Computed properties of BaNbSb2 (R-3m)

BaNbSb2 was built from BaHfP2 (R-3m) by replacing Hf by Nb, then replacing P by Sb.

Method
We optimised the atoms and lattice with plane-wave r2SCAN in our DFT code, keeping the symmetry. We then ran the hybrid HSE06 (our DFT code) on the result. For comparison we relaxed it with PBEsol (our DFT code) and the machine-learned potential PET-OMAD-S.

Computing times, on virtual CPUs of a shared AMD EPYC server
Method | k-points | One run
r2SCAN (our DFT code) | 11×11×11 | 93 s on 1 CPU
r2SCAN (GPAW) | 11×11×11 | not given
PBEsol (our DFT code) | 11×11×11 | 44 s on 1 CPU
OFR2 (VASP) | 11×11×11 | not given
LAK (VASP) | 11×11×11 | not given
HSE06 (our DFT code) | 9×9×9 | 62 s on 8 CPUs
HISS (our DFT code) | 9×9×9 | 57 s on 8 CPUs
PET-OMAD-S | n/a | under 1 s on 1 CPU
One run is the wall time to compute the 4-atom cell from scratch, at fixed geometry with those k-points, plus any analysis of its bands, orbitals and charges, which differs between methods.

The Fermi velocity is from interpolated bands, which at times puts it 10 to 20% too low. HSE06 tends to make a metal's bands too wide and its moments too large, so a GGA is often nearer to measurement. The density of states is a broadened average over interpolated bands, and can be 20% or more from the value at the Fermi level itself.

Structure
Trigonal, R-3m (No. 166, hexagonal axes), with a = 4.183 Å, c = 23.853 Å
Sb 6c (0, 0, 0.2320)
Ba 3a (0, 0, 0)
Nb 3b (0, 0, 1/2)

Stability
At 0 K, PBEsol finds no imaginary vibration at the zone centre, though PET-OMAD-S finds it unstable, with imaginary vibration in a supercell of 16 atoms (down to 70i cm⁻¹).

Properties
Property | r2SCAN | HSE06 | PBEsol | PET-OMAD-S
Formation energy (eV/atom) | −0.533 | n/a | −0.417 | −0.402
Volume per atom (Å³) | 30.13 | n/a | 28.73 | 28.79
Bulk modulus (GPa) | n/a | n/a | 62 | 59
Density of states at E_F (states/eV per atom) | 0.74 | 0.61 | 0.74 | n/a
Shear modulus (GPa) | n/a | n/a | 29 | 23
Debye temperature from elasticity (K) | n/a | n/a | 223 | 198
Highest phonon at Γ (cm⁻¹) | n/a | n/a | 206 | 191
Mean Fermi velocity (10⁵ m/s) | 2.9 | 3.7 | 3.0 | n/a

It has no band gap in r2SCAN, and the states at the Fermi level are mainly Nb d. It has none in HSE06 or HISS either.